Crystal record: LiNaTa2S6 (Amm2)

LiNaTa2S6 was modelled from KNaTa2O6 (Amm2; itself made from KNbO3 by substitution) by replacing K by Li, then replacing O by S.

Method
We optimised the atoms and lattice with plane-wave r2SCAN in VASP, keeping the symmetry. We then ran the hybrid HSE06@PBE (GPAW) on the result. For comparison we relaxed it with PBEsol (VASP).

Computing times, on virtual CPUs of a shared Intel Xeon server
Method | k-points | One run
r2SCAN (VASP) | 3×5×5 | not given
PBEsol (VASP) | 3×5×5 | not given
LAK (VASP) | 3×5×5 | not given
HSE06@PBE (GPAW) | 2×3×3 | 2.5 min on 4 CPUs
One run is the wall time to compute the 10-atom cell from scratch, at fixed geometry with those k-points, plus any analysis of its bands, orbitals and charges, which differs between methods.

The cell's proportions changed by 92% as it relaxed. A machine-learned potential finds that this structure, once disturbed, distorts and gains at least 10 meV per atom. The formation energy's elemental references include the S8 molecule.

Structure
Orthorhombic, Amm2 (No. 38), with a = 7.788 Å, b = 7.109 Å, c = 10.914 Å
S 8f (0.258, 0.250, 0.3418), 2a (0, 0, 0.0824), 2b (1/2, 0, 0.0883)
Na 2a (0, 0, 0.4208)
Li 2b (1/2, 0, 0.3331)
Ta 4c (0.253, 0, 0.9622)

Na has 4 S at 2.82 Å; Li has 5 S at 2.59 to 2.67 Å; Ta has 4 S at 2.21 to 2.37 Å.

Properties
Band gap (eV): r2SCAN gives 1.67, HSE06@PBE gives 2.44, PBEsol gives 1.27
Formation energy (eV/atom): r2SCAN gives −1.075, PBEsol gives −0.853
Volume per atom (Å³): r2SCAN gives 30.21, PBEsol gives 28.73
Harmonic-mean electron mass (m_e): r2SCAN gives 0.828, PBEsol gives 0.733
Harmonic-mean hole mass (m_e): r2SCAN gives 1.14, PBEsol gives 0.97

In r2SCAN the gap is indirect; the valence edge is mainly S p; the conduction edge is mainly Ta d. The machine-learned potential MACE-MPA-0 has no result, as it relaxes the crystal to another structure.